CoSbTe (P21/c)

This crystal was modelled from CoPS (Pca21) by relaxing it anew from a structure of space group P21/c, then replacing P by Sb, then replacing S by Te.

r2SCAN: meta-GGA DFT (VASP), gave the structure
HSE06: hybrid DFT (VASP), at the r2SCAN geometry
PBEsol: plane-wave DFT (VASP), relaxed for itself
MACE-MPA-0: machine-learned potential, relaxed for itself

Computing times, on virtual CPUs of a shared AMD EPYC server
Method | k-points | One run
r2SCAN (VASP) | 6×6×6 | not given
r2SCAN (GPAW) | 6×6×6 | 11 min on 8 CPUs
PBEsol (VASP) | 6×6×6 | not given
OFR2 (VASP) | 6×6×6 | not given
HSE06 (VASP) | 6×6×6 | not given
MACE-MPA-0 | n/a | under 1 s on 1 CPU
PBEsol+DMFT (w2dynamics) | 6×6×6 | not given
One run is the wall time to compute the 12-atom cell from scratch, at fixed geometry with those k-points, plus any analysis of its bands, orbitals and charges, which differs between methods. HSE06 (VASP) takes its exact exchange from every second k-point along each axis. DMFT's k-points and times are for primitive cells, which can have fewer atoms, and one run covers its bands and all the iterations of its loop.

The properties listed below are for a state with no moment on Co. HSE06 tends to make a metal's bands too wide and its moments too large, so a GGA is often nearer to measurement. The density of states is a broadened average over interpolated bands, and can be 20% or more from the value at the Fermi level itself. A review of the runs doubts the density of states, as the average over energy may be far from the value at the Fermi level itself, and can even change the other way.

Property | r2SCAN | HSE06 | PBEsol | MACE-MPA-0
Formation energy (eV/atom) | −0.204 | n/a | −0.292 | −0.238
Volume per atom (Å³) | 20.87 | n/a | 20.26 | 21.18
Bulk modulus (GPa) | n/a | n/a | n/a | 98
Density of states within 0.4 eV of E_F (states/eV per atom) | 0.29 | 0.17 | 0.36 | n/a

It has no band gap in r2SCAN, and the states at the Fermi level are mainly Co d. It has none in HSE06 either. Dynamical mean-field theory (PBEsol+DMFT in w2dynamics; U = 7.3 eV and J = 0.88 eV on Co d; a static U of 2 eV on Sb p and 2 eV on Te p) describes the paramagnet at 600 K. Such results depend on U and J, and some true Mott insulators stay metals. The paramagnet is a Fermi liquid. It has a mass enhancement of 1.2 and no large unscreened d moment.

At 0 K, MACE-MPA-0 finds no imaginary vibration at the zone centre.

The crystal is monoclinic (P21/c). Its primitive cell in extended XYZ format, in Å:
12
Lattice="6.4961 0 -0.1864 0 6.2178 0 -1.7296 0 6.2495" pbc="T T T"
Sb -0.625 0.871 5.378
Sb 5.392 5.347 0.685
Sb 4.527 3.98 3.81
Sb 0.24 2.238 2.253
Te 2.074 3.956 0.822
Te 2.692 2.262 5.241
Te 3.557 0.847 2.116
Te 1.209 5.371 3.947
Co 1.194 0.01 1.527
Co 3.573 6.208 4.536
Co 4.438 3.119 1.412
Co 0.329 3.099 4.651